Relaxed structures: ScCuO2

In ScCuO2, a fraction x of the Sc atoms was replaced by Y. Every composition used one cell of 12 atoms with 3 of these sites, and the atoms and the lattice relaxed.

ScCuO2 (C2/m), relaxed in HSE06 (our DFT code):
{"group": "C2/m", "cell": {"a": 5.582, "b": 3.223, "c": 5.982, "beta": 108.14}, "sites": [["Cu", "2a", 0, 0, 0], ["O", "4i", 0.1073, 0, 0.3222], ["Sc", "2d", 0, 0.5, 0.5]]}

ScCuO2 (started in C2/m), relaxed in PBEsol (our DFT code) (doubtful: it relaxed to a cell whose proportions differ from the given one's by over 8%):
{"group": "R-3m", "cell": {"a": 3.202, "c": 16.933}, "sites": [["Cu", "3a", 0, 0, 0], ["O", "6c", 0, 0, 0.107], ["Sc", "3b", 0, 0, 0.5]]}

ScCuO2 (C2/m), relaxed in AM05 (SIESTA):
{"group": "C2/m", "cell": {"a": 5.551, "b": 3.205, "c": 5.977, "beta": 108.14}, "sites": [["Cu", "2a", 0, 0, 0], ["O", "4i", 0.107, 0, 0.3221], ["Sc", "2d", 0, 0.5, 0.5]]}

YSc2Cu3O6 (C2/m), relaxed in PBEsol (our DFT code) (doubtful: it relaxed to a cell whose proportions differ from the given one's by over 8%):
{"group": "C2/m", "cell": {"a": 5.724, "b": 9.916, "c": 5.952, "beta": 108.65}, "sites": [["Cu", "2a", 0, 0, 0], ["Cu", "4g", 0, 0.3225, 0], ["O", "4i", 0.0894, 0, 0.3201], ["O", "8j", 0.1155, 0.3245, 0.3204], ["Sc", "4h", 0, 0.1666, 0.5], ["Y", "2d", 0, 0.5, 0.5]]}

YSc2Cu3O6 (C2/m), relaxed in r2SCAN (our DFT code):
{"group": "C2/m", "cell": {"a": 5.749, "b": 9.96, "c": 5.988, "beta": 108.63}, "sites": [["Cu", "2a", 0, 0, 0], ["Cu", "4g", 0, 0.3226, 0], ["O", "4i", 0.089, 0, 0.3198], ["O", "8j", 0.1154, 0.3243, 0.32], ["Sc", "4h", 0, 0.1666, 0.5], ["Y", "2d", 0, 0.5, 0.5]]}

YSc2Cu3O6 (C2/m), relaxed in AM05 (SIESTA):
{"group": "C2/m", "cell": {"a": 5.73, "b": 9.926, "c": 5.99, "beta": 108.58}, "sites": [["Cu", "2a", 0, 0, 0], ["Cu", "4g", 0, 0.3195, 0], ["O", "4i", 0.0897, 0, 0.3212], ["O", "8j", 0.1156, 0.3243, 0.3213], ["Sc", "4h", 0, 0.1667, 0.5], ["Y", "2d", 0, 0.5, 0.5]]}

YCuO2 (started in R-3m), relaxed in AM05 (SIESTA):
{"group": "C2/m", "cell": {"a": 6.104, "b": 3.522, "c": 6.024, "beta": 109.74}, "sites": [["Cu", "2a", 0, 0, 0], ["O", "4i", 0.1069, 0, 0.3208], ["Y", "2d", 0, 0.5, 0.5]]}
